Crystal record: Y4RhNi (C2/c)

The starting structure is a calculated one from the Alexandria database (agm003753967).

The geometry is from r2SCAN (our DFT code, 500 eV cutoff) under symmetry constraints. Single-point runs followed with the hybrid HSE06 (our DFT code). Values from PBEsol (our DFT code) and the machine-learned potential PET-OMat-S follow a separate relaxation.

Computing times, on virtual CPUs of a shared AMD EPYC server
Method | k-points | One run
r2SCAN (our DFT code) | 5×5×6 | 82 s on 2 CPUs
r2SCAN (VASP) | 5×5×6 | not given
PBEsol (our DFT code) | 5×5×6 | 1.7 min on 1 CPU
r2SCAN+rVV10 (our DFT code) | 5×5×6 | 98 s on 1 CPU
HSE06 (our DFT code) | 5×5×6 | 2 min on 8 CPUs
PET-OMat-S | n/a | under 1 s on 1 CPU
One run is the wall time to compute the 12-atom cell from scratch, at fixed geometry with those k-points, plus any analysis of its bands, orbitals and charges, which differs between methods.

The properties listed below are for a state with no moment on Ni. HSE06 tends to make a metal's bands too wide and its moments too large, so a GGA is often nearer to measurement. The density of states is a broadened average over interpolated bands, and can be 20% or more from the value at the Fermi level itself.

{"space_group": "C2/c (No. 15)", "abc_angstrom": [8.849, 13.276, 6.331], "angles": [90, 126.39, 90], "sites": [["Ni", "4e", 0, 0.0031, 0.25], ["Y", "8f", 0.1368, 0.1813, 0.6096], ["Y", "8f", 0.2959, 0.0615, 0.2316], ["Rh", "4e", 0, 0.3629, 0.25]]}

At 0 K, PBEsol finds almost no stiffness against one strain.

Property | r2SCAN | HSE06 | PBEsol | PET-OMat-S
Formation energy (eV/atom) | −0.429 | n/a | −0.403 | −0.437
Volume per atom (Å³) | 24.95 | n/a | 23.93 | 24.94
Density of states within 0.4 eV of E_F (states/eV per atom) | 0.98 | 0.82 | 1.05 | n/a
Highest phonon at Γ (cm⁻¹) | n/a | n/a | 187 | 177

It has no band gap in r2SCAN. It has none in HSE06 either.